Relaxed structures: Ti2Ru3IrAl2

In Ti2Ru3IrAl2, one Ru atom in 12 (next to 4 Al and 4 Ti) was replaced by Co or Mo. All runs used one cell of 32 atoms, in which the atoms and the lattice relaxed.

Ti2Ru3IrAl2 (P4/mmm), relaxed in r2SCAN+rVV10:
{"group": "P4/mmm", "cell": {"a": 3.023, "c": 12.062}, "sites": [["Al", "2g", 0, 0, 0.1251], ["Ir", "1c", 0.5, 0.5, 0], ["Ru", "1d", 0.5, 0.5, 0.5], ["Ru", "2h", 0.5, 0.5, 0.2484], ["Ti", "2g", 0, 0, 0.3706]]}

Ti2Ru3IrAl2 (P4/mmm), relaxed in HSE06:
{"group": "P4/mmm", "cell": {"a": 3.018, "c": 12.059}, "sites": [["Al", "2g", 0, 0, 0.1257], ["Ir", "1c", 0.5, 0.5, 0], ["Ru", "1d", 0.5, 0.5, 0.5], ["Ru", "2h", 0.5, 0.5, 0.2487], ["Ti", "2g", 0, 0, 0.3708]]}

Co substituting for Ru (next to 4 Al and 4 Ti) in Ti2Ru3IrAl2 (P4/mmm), 1 in 12, relaxed in r2SCAN:
{"group": "I4mm", "cell": {"a": 6.047, "c": 24.123}, "sites": [["Al", "8c", 0.2485, 0.2485, 0.6872], ["Al", "8c", 0.2492, 0.2492, 0.3123], ["Co", "2a", 0, 0, 0.6256], ["Ir", "2a", 0, 0, 0.2498], ["Ir", "2a", 0, 0, 0.749], ["Ir", "4b", 0, 0.5, 0.2496], ["Ru", "2a", 0, 0, 0.0006], ["Ru", "2a", 0, 0, 0.1262], ["Ru", "2a", 0, 0, 0.3747], ["Ru", "2a", 0, 0, 0.5013], ["Ru", "2a", 0, 0, 0.8739], ["Ru", "4b", 0, 0.5, 0.0004], ["Ru", "4b", 0, 0.5, 0.1259], ["Ru", "4b", 0, 0.5, 0.3742], ["Ti", "8c", 0.2494, 0.2494, 0.565], ["Ti", "8c", 0.2498, 0.2498, 0.9353]]}

Co substituting for Ru (next to 4 Al and 4 Ti) in Ti2Ru3IrAl2 (P4/mmm), 1 in 12, relaxed in PBEsol:
{"group": "I4mm", "cell": {"a": 6.022, "c": 24.015}, "sites": [["Al", "8c", 0.2482, 0.2482, 0.6868], ["Al", "8c", 0.2491, 0.2491, 0.3126], ["Co", "2a", 0, 0, 0.6251], ["Ir", "2a", 0, 0, 0.2497], ["Ir", "2a", 0, 0, 0.7492], ["Ir", "4b", 0, 0.5, 0.2495], ["Ru", "2a", 0, 0, 0.0006], ["Ru", "2a", 0, 0, 0.1259], ["Ru", "2a", 0, 0, 0.375], ["Ru", "2a", 0, 0, 0.5012], ["Ru", "2a", 0, 0, 0.8743], ["Ru", "4b", 0, 0.5, 0.0004], ["Ru", "4b", 0, 0.5, 0.1255], ["Ru", "4b", 0, 0.5, 0.3745], ["Ti", "8c", 0.2493, 0.2493, 0.5648], ["Ti", "8c", 0.2498, 0.2498, 0.9355]]}

Co substituting for Ru (next to 4 Al and 4 Ti) in Ti2Ru3IrAl2 (P4/mmm), 1 in 12, relaxed in r2SCAN+rVV10:
{"group": "I4mm", "cell": {"a": 6.032, "c": 24.067}, "sites": [["Al", "8c", 0.2484, 0.2484, 0.6871], ["Al", "8c", 0.2492, 0.2492, 0.3123], ["Co", "2a", 0, 0, 0.6256], ["Ir", "2a", 0, 0, 0.2498], ["Ir", "2a", 0, 0, 0.749], ["Ir", "4b", 0, 0.5, 0.2496], ["Ru", "2a", 0, 0, 0.0006], ["Ru", "2a", 0, 0, 0.1262], ["Ru", "2a", 0, 0, 0.3747], ["Ru", "2a", 0, 0, 0.5012], ["Ru", "2a", 0, 0, 0.8739], ["Ru", "4b", 0, 0.5, 0.0004], ["Ru", "4b", 0, 0.5, 0.1259], ["Ru", "4b", 0, 0.5, 0.3742], ["Ti", "8c", 0.2494, 0.2494, 0.565], ["Ti", "8c", 0.2498, 0.2498, 0.9353]]}

Co substituting for Ru (next to 4 Al and 4 Ti) in Ti2Ru3IrAl2 (P4/mmm), 1 in 12, relaxed in HSE06:
{"group": "I4mm", "cell": {"a": 6.024, "c": 24.054}, "sites": [["Al", "8c", 0.2491, 0.2491, 0.687], ["Al", "8c", 0.2494, 0.2494, 0.3126], ["Co", "2a", 0, 0, 0.6258], ["Ir", "2a", 0, 0, 0.2499], ["Ir", "2a", 0, 0, 0.7488], ["Ir", "4b", 0, 0.5, 0.2496], ["Ru", "2a", 0, 0, 0.0006], ["Ru", "2a", 0, 0, 0.1259], ["Ru", "2a", 0, 0, 0.3748], ["Ru", "2a", 0, 0, 0.5014], ["Ru", "2a", 0, 0, 0.8741], ["Ru", "4b", 0, 0.5, 0.0004], ["Ru", "4b", 0, 0.5, 0.1257], ["Ru", "4b", 0, 0.5, 0.3743], ["Ti", "8c", 0.2497, 0.2497, 0.5648], ["Ti", "8c", 0.2498, 0.2498, 0.9353]]}

Mo substituting for Ru (next to 4 Al and 4 Ti) in Ti2Ru3IrAl2 (P4/mmm), 1 in 12, relaxed in r2SCAN:
{"group": "I4mm", "cell": {"a": 6.07, "c": 24.275}, "sites": [["Al", "8c", 0.2461, 0.2461, 0.1883], ["Al", "8c", 0.249, 0.249, 0.8128], ["Ir", "2a", 0, 0, 0.2508], ["Ir", "2a", 0, 0, 0.7501], ["Ir", "4b", 0, 0.5, 0.2506], ["Mo", "2a", 0, 0, 0.6256], ["Ru", "2a", 0, 0, 0.1257], ["Ru", "2a", 0, 0, 0.3738], ["Ru", "2a", 0, 0, 0.4991], ["Ru", "2a", 0, 0, 0.8745], ["Ru", "2a", 0, 0, 0.9998], ["Ru", "4b", 0, 0.5, 0.1262], ["Ru", "4b", 0, 0.5, 0.3742], ["Ru", "4b", 0, 0.5, 0.4994], ["Ti", "8c", 0.2498, 0.2498, 0.4351], ["Ti", "8c", 0.2499, 0.2499, 0.5638]]}

Mo substituting for Ru (next to 4 Al and 4 Ti) in Ti2Ru3IrAl2 (P4/mmm), 1 in 12, relaxed in PBEsol:
{"group": "I4mm", "cell": {"a": 6.046, "c": 24.157}, "sites": [["Al", "8c", 0.2464, 0.2464, 0.188], ["Al", "8c", 0.249, 0.249, 0.8131], ["Ir", "2a", 0, 0, 0.2508], ["Ir", "2a", 0, 0, 0.7499], ["Ir", "4b", 0, 0.5, 0.2506], ["Mo", "2a", 0, 0, 0.625], ["Ru", "2a", 0, 0, 0.1254], ["Ru", "2a", 0, 0, 0.3741], ["Ru", "2a", 0, 0, 0.4991], ["Ru", "2a", 0, 0, 0.8749], ["Ru", "2a", 0, 0, 0], ["Ru", "4b", 0, 0.5, 0.126], ["Ru", "4b", 0, 0.5, 0.3745], ["Ru", "4b", 0, 0.5, 0.4995], ["Ti", "8c", 0.2498, 0.2498, 0.4352], ["Ti", "8c", 0.2499, 0.2499, 0.0636]]}

Mo substituting for Ru (next to 4 Al and 4 Ti) in Ti2Ru3IrAl2 (P4/mmm), 1 in 12, relaxed in r2SCAN+rVV10:
{"group": "I4mm", "cell": {"a": 6.056, "c": 24.218}, "sites": [["Al", "8c", 0.2461, 0.2461, 0.1882], ["Al", "8c", 0.249, 0.249, 0.8129], ["Ir", "2a", 0, 0, 0.2508], ["Ir", "2a", 0, 0, 0.7501], ["Ir", "4b", 0, 0.5, 0.2506], ["Mo", "2a", 0, 0, 0.6255], ["Ru", "2a", 0, 0, 0.1257], ["Ru", "2a", 0, 0, 0.3738], ["Ru", "2a", 0, 0, 0.4991], ["Ru", "2a", 0, 0, 0.8745], ["Ru", "2a", 0, 0, 0.9999], ["Ru", "4b", 0, 0.5, 0.1262], ["Ru", "4b", 0, 0.5, 0.3742], ["Ru", "4b", 0, 0.5, 0.4994], ["Ti", "8c", 0.2498, 0.2498, 0.4351], ["Ti", "8c", 0.25, 0.25, 0.0638]]}

Mo substituting for Ru (next to 4 Al and 4 Ti) in Ti2Ru3IrAl2 (P4/mmm), 1 in 12, relaxed in HSE06:
{"group": "I4mm", "cell": {"a": 6.047, "c": 24.208}, "sites": [["Al", "8c", 0.2466, 0.2466, 0.1878], ["Al", "8c", 0.2496, 0.2496, 0.8132], ["Ir", "2a", 0, 0, 0.2505], ["Ir", "2a", 0, 0, 0.7507], ["Ir", "4b", 0, 0.5, 0.2506], ["Mo", "2a", 0, 0, 0.6253], ["Ru", "2a", 0, 0, 0.1255], ["Ru", "2a", 0, 0, 0.3738], ["Ru", "2a", 0, 0, 0.4986], ["Ru", "2a", 0, 0, 0.8746], ["Ru", "2a", 0, 0, 0.9995], ["Ru", "4b", 0, 0.5, 0.1259], ["Ru", "4b", 0, 0.5, 0.3744], ["Ru", "4b", 0, 0.5, 0.4993], ["Ti", "8c", 0.249, 0.249, 0.5638], ["Ti", "8c", 0.2498, 0.2498, 0.4354]]}
